Relaxed structures: ScNi4Au

One point defect at a time was put into ScNi4Au: Au-on-Ni antisite; Au vacancy. The perfect cell has 24 atoms. Its lattice was held, and the atoms relaxed.

A neutral Au-on-Ni antisite in ScNi4Au (F-43m), 24-atom cell, relaxed in r2SCAN:
{"group": "R3m", "cell": {"a": 9.553, "c": 11.7}, "sites": [["Au", "3a", 0, 0, 0.3754], ["Au", "3a", 0, 0, 0.7523], ["Au", "9b", 0.0089, 0.5044, 0.7501], ["Ni", "9b", 0.084, 0.168, 0.5494], ["Ni", "9b", 0.1668, 0.3335, 0.7085], ["Ni", "9b", 0.1697, 0.0848, 0.2013], ["Ni", "18c", 0.0003, 0.2501, 0.8744], ["Sc", "3a", 0, 0, 0.9971], ["Sc", "9b", 0.1687, 0.3374, 0.3337]]}

A neutral Au-on-Ni antisite in ScNi4Au (F-43m), 24-atom cell, relaxed in PBEsol:
{"group": "R3m", "cell": {"a": 9.509, "c": 11.646}, "sites": [["Au", "3a", 0, 0, 0.3754], ["Au", "3a", 0, 0, 0.7522], ["Au", "9b", 0.0083, 0.5042, 0.7501], ["Ni", "9b", 0.084, 0.1681, 0.5492], ["Ni", "9b", 0.1668, 0.3336, 0.7084], ["Ni", "9b", 0.1694, 0.0847, 0.2015], ["Ni", "18c", 0.0002, 0.2501, 0.8744], ["Sc", "3a", 0, 0, 0.9972], ["Sc", "9b", 0.1686, 0.3372, 0.3336]]}

A neutral Au vacancy in ScNi4Au (F-43m), 24-atom cell, relaxed in r2SCAN:
{"group": "P-43m", "cell": {"a": 6.755}, "sites": [["Au", "3c", 0, 0.5, 0.5], ["Ni", "4e", 0.3745, 0.3745, 0.3745], ["Ni", "12i", 0.1263, 0.1263, 0.3772], ["Sc", "4e", 0.2419, 0.2419, 0.7581]]}

A neutral Au vacancy in ScNi4Au (F-43m), 24-atom cell, relaxed in PBEsol:
{"group": "P-43m", "cell": {"a": 6.724}, "sites": [["Au", "3c", 0, 0.5, 0.5], ["Ni", "4e", 0.3747, 0.3747, 0.3747], ["Ni", "12i", 0.1263, 0.1263, 0.3773], ["Sc", "4e", 0.2419, 0.2419, 0.7581]]}
